Crystal record: CuTe2S (Cm)

This crystal was derived from AgTe2S (Cm) by replacing Ag by Cu.

How was it computed?
Structure relaxed by r2SCAN in our DFT code. Relaxed separately: PBEsol (our DFT code).

Computing times, on virtual CPUs of a shared AMD EPYC server
Method | k-points | One run
r2SCAN (our DFT code) | 11×11×6 | 2.1 min on 1 CPU
PBEsol (our DFT code) | 11×11×6 | 83 s on 1 CPU
r2SCAN+SOC (our DFT code) | 11×11×6 | 2.1 min on 2 CPUs
HSE06 (our DFT code) | 9×9×5 | 1.7 min on 4 CPUs
HISS (our DFT code) | 9×9×5 | 94 s on 4 CPUs
One run is the wall time to compute the 4-atom cell from scratch, at fixed geometry with those k-points, plus any analysis of its bands, orbitals and charges, which differs between methods.

A machine-learned potential finds that this structure, once disturbed, distorts and gains at least 20 meV per atom. The formation energy's elemental references include the S8 molecule. The plasma energy is the unscreened one, from the bands' slopes on the Fermi surface, which was sampled on a fine grid of its own, and not on the k-mesh. It is not the plasmon's energy, which is shifted by transitions between bands. Among metals that have been measured, Drude fits to optical data mostly come within 10% of such values for simple and noble metals. They are up to about 40% lower for transition metals and their compounds, and lower still for strongly correlated ones. The mean over directions is a root mean square. The product ρλ of resistivity and mean free path follows from the Fermi surface alone, which was sampled on a fine grid of its own, and not on the k-mesh. It assumes one mean free path λ for all electrons, and gives neither ρ nor λ by itself. The smaller it is, the less resistivity a thin film's or wire's surfaces add. As a guide to real films it is rough: among metals that have been measured, fits to resistivity against thickness match it for some, and are larger for most, at times tenfold. The mean over directions is a harmonic one.

Where are the atoms?
Monoclinic, Cm (No. 8), with a = 8.063 Å, b = 3.661 Å, c = 7.069 Å, β = 109.4°
S 2a (0.624, 0, 0.189)
Cu 2a (0.991, 0, 0.012)
Te 2a (0.290, 0, 0.793), 2a (0.511, 0, 0.475)

What is known of its stability?
At 0 K, PBEsol finds almost no stiffness against one strain, though PBEsol in the program VASP finds no imaginary vibration at the zone centre.

What does the calculation predict?
Property | r2SCAN | PBEsol
Formation energy (eV/atom) | −0.006 | −0.017
Volume per atom (Å³) | 24.59 | 22.69
Drude plasma energy (mean over directions), in eV | 3.85 | 3.89
Resistivity times mean free path, ρλ (mean over directions), in 10⁻¹⁶ Ω m² | 27.2 | 24.1

It has no band gap in r2SCAN. It has none in HSE06 or HISS either.